Crystal record: AuAgSn2 (P-3m1)

AuAgSn2 was modelled from AuInSn2 (P-3m1; itself made from AuSn by substitution) by replacing In by Ag.

We optimised the atoms and lattice with plane-wave PBE in VASP, keeping the symmetry. For comparison we relaxed it with the machine-learned potential PET-OMat-S.

Computing times, on virtual CPUs of a shared server
Method | k-points | One run
PBE (VASP) | 9×9×6 | 66 s on 1 CPU
PET-OMat-S | n/a | under 1 s on 1 CPU
One run is the wall time to compute the 4-atom cell from scratch, at fixed geometry with those k-points, plus any analysis of its bands, orbitals and charges, which differs between methods.

The density of states is a broadened average over interpolated bands, and can be 20% or more from the value at the Fermi level itself. The Fermi velocity is from interpolated bands, which at times puts it 10 to 20% too low.

The crystal is trigonal (P-3m1). Its primitive cell in extended XYZ format, in Å:
4
Lattice="4.4151 0 0 -2.2075 3.8236 0 0 0 5.6618" pbc="T T T"
Ag 0 0 2.831
Sn 2.208 1.275 4.329
Sn 0 2.549 1.332
Au 0 0 0

Formation energy (eV/atom): PBE gives −0.101, PET-OMat-S gives −0.117
Volume per atom (Å³): PBE gives 23.89, PET-OMat-S gives 24.12
Bulk modulus (GPa): PET-OMat-S gives 63
Density of states at E_F (states/eV per atom): PBE gives 0.39
Mean Fermi velocity (10⁵ m/s): PBE gives 10.0

It has no band gap in PBE.

At 0 K, PET-OMat-S finds no imaginary vibration in a supercell of 32 atoms.